Relaxed structures: TaCo2

Biaxial strain was applied to TaCo2 in the (001) plane. Positive strain is tensile. The atoms and the rest of the lattice relaxed, so that the only stress is the imposed one.

TaCo2 (Fd-3m), spin-polarized, relaxed in AM05 (VASP):
{"group": "Fd-3m", "origin": 2, "cell": {"a": 6.629}, "sites": [["Co", "16d", 0, 0, 0.5], ["Ta", "8a", 0.125, 0.125, 0.125]]}

TaCo2 (Fd-3m), -1.5% biaxial strain in the (001) plane, spin-polarized, relaxed in PBEsol (our DFT code):
{"group": "I4_1/amd", "origin": 2, "cell": {"a": 4.627, "c": 6.737}, "sites": [["Co", "8d", 0, 0, 0.5], ["Ta", "4a", 0, 0.25, 0.875]]}

TaCo2 (Fd-3m), -1.5% biaxial strain in the (001) plane, spin-polarized, relaxed in r2SCAN (our DFT code) (doubtful):
{"group": "I4_1/amd", "origin": 2, "cell": {"a": 4.704, "c": 6.87}, "sites": [["Co", "8d", 0, 0, 0.5], ["Ta", "4a", 0, 0.25, 0.875]]}

TaCo2 (Fd-3m), -0.75% biaxial strain in the (001) plane, spin-polarized, relaxed in PBEsol (our DFT code):
{"group": "I4_1/amd", "origin": 2, "cell": {"a": 4.662, "c": 6.689}, "sites": [["Co", "8d", 0, 0, 0.5], ["Ta", "4a", 0, 0.25, 0.875]]}

TaCo2 (Fd-3m), -0.75% biaxial strain in the (001) plane, spin-polarized, relaxed in r2SCAN (our DFT code) (doubtful):
{"group": "I4_1/amd", "origin": 2, "cell": {"a": 4.74, "c": 6.81}, "sites": [["Co", "8d", 0, 0, 0.5], ["Ta", "4a", 0, 0.25, 0.875]]}

TaCo2 (Fd-3m), +0.75% biaxial strain in the (001) plane, spin-polarized, relaxed in PBEsol (our DFT code):
{"group": "I4_1/amd", "origin": 2, "cell": {"a": 4.733, "c": 6.599}, "sites": [["Co", "8d", 0, 0, 0.5], ["Ta", "4a", 0, 0.25, 0.875]]}

TaCo2 (Fd-3m), +0.75% biaxial strain in the (001) plane, spin-polarized, relaxed in r2SCAN (our DFT code) (doubtful):
{"group": "I4_1/amd", "origin": 2, "cell": {"a": 4.812, "c": 6.702}, "sites": [["Co", "8d", 0, 0, 0.5], ["Ta", "4a", 0, 0.25, 0.875]]}

TaCo2 (Fd-3m), +1.5% biaxial strain in the (001) plane, spin-polarized, relaxed in PBEsol (our DFT code):
{"group": "I4_1/amd", "origin": 2, "cell": {"a": 4.768, "c": 6.556}, "sites": [["Co", "8d", 0, 0, 0.5], ["Ta", "4a", 0, 0.25, 0.875]]}

TaCo2 (Fd-3m), +1.5% biaxial strain in the (001) plane, spin-polarized, relaxed in AM05 (VASP):
{"group": "I4_1/amd", "origin": 2, "cell": {"a": 4.758, "c": 6.543}, "sites": [["Co", "8d", 0, 0, 0.5], ["Ta", "4a", 0, 0.25, 0.875]]}

TaCo2 (Fd-3m), +1.5% biaxial strain in the (001) plane, spin-polarized, relaxed in MS0 (VASP) (doubtful):
{"group": "I4_1/amd", "origin": 2, "cell": {"a": 4.823, "c": 6.603}, "sites": [["Co", "8d", 0, 0, 0.5], ["Ta", "4a", 0, 0.25, 0.875]]}

TaCo2 (Fd-3m), +1.5% biaxial strain in the (001) plane, spin-polarized, relaxed in r2SCAN (our DFT code) (doubtful):
{"group": "I4_1/amd", "origin": 2, "cell": {"a": 4.847, "c": 6.653}, "sites": [["Co", "8d", 0, 0, 0.5], ["Ta", "4a", 0, 0.25, 0.875]]}

TaCo2 (Fd-3m), +1.5% biaxial strain in the (001) plane, other dimensions held, spin-polarized, relaxed in PBEsol (our DFT code):
{"group": "I4_1/amd", "origin": 2, "cell": {"a": 4.768, "c": 6.643}, "sites": [["Co", "8d", 0, 0, 0.5], ["Ta", "4a", 0, 0.25, 0.875]]}

TaCo2 (Fd-3m), +1.5% biaxial strain in the (001) plane, other dimensions held, spin-polarized, relaxed in r2SCAN (our DFT code) (doubtful):
{"group": "I4_1/amd", "origin": 2, "cell": {"a": 4.847, "c": 6.754}, "sites": [["Co", "8d", 0, 0, 0.5], ["Ta", "4a", 0, 0.25, 0.875]]}
